Relaxed structures: TaWSe4

Sheets with different numbers of (100) layers were taken from layered TaWSe4, stacked as in the bulk. Indices refer to the conventional cell of the ordered crystal (Cm). On the hexagonal axes of the simpler crystal in which Ta and W aren't told apart, (100) is of the type {0001}. Each sheet stands free in vacuum, and its atoms and in-plane lattice relaxed.

A sheet of TaWSe4 (Cm), 1 layer, relaxed in PBE+D3(BJ) (VASP):
6
Lattice="5.8409 0 0 0 3.3688 0 0 0 16.4067" pbc="T T F"
Se 3.91 0 6.498
Se 0.954 1.684 6.55
W 5.805 0 8.203
Ta 2.962 1.684 8.203
Se 3.91 0 9.908
Se 0.954 1.684 9.855

A sheet of TaWSe4 (Cm), 2 layers, relaxed in PBE+D3(BJ) (VASP):
12
Lattice="5.8308 0 0 0 3.361 0 0 0 22.6611" pbc="T T F"
Se 3.904 0 6.485
Se 0.946 1.681 6.534
W 5.801 0 8.2
Ta 2.946 1.681 8.191
Se 0.953 1.681 9.848
Se 3.898 0 9.888
Se 5.808 0 12.812
Se 2.922 1.681 12.773
Ta 1.969 0 14.468
W 4.827 1.681 14.459
Se 5.801 0 16.127
Se 2.928 1.681 16.175
